Relaxed structures: Ta2Si

In Ta2Si, every Ta atom was replaced by Mo, Hf or W. Each began in the structure of Ta2Si, and the atoms and the lattice relaxed within its symmetry.

Mo2Si (I4/mcm), relaxed in PBEsol (GPAW):
{"group": "I4/mcm", "cell": {"a": 5.91, "c": 4.898}, "sites": [["Mo", "8h", 0.1568, 0.3432, 0], ["Si", "4a", 0, 0, 0.25]]}

Hf2Si (I4/mcm), relaxed in PBEsol (GPAW):
{"group": "I4/mcm", "cell": {"a": 6.524, "c": 5.151}, "sites": [["Hf", "8h", 0.1567, 0.3433, 0.5], ["Si", "4a", 0, 0, 0.25]]}

W2Si (I4/mcm), relaxed in PBEsol (GPAW):
{"group": "I4/mcm", "cell": {"a": 5.934, "c": 4.884}, "sites": [["Si", "4a", 0, 0, 0.25], ["W", "8h", 0.1589, 0.3411, 0]]}

W2Si (I4/mcm), held on the lattice of Ta2Si, relaxed in PBEsol (GPAW):
{"group": "I4/mcm", "cell": {"a": 6.145, "c": 5.045}, "sites": [["Si", "4a", 0, 0, 0.25], ["W", "8h", 0.1583, 0.3417, 0]]}
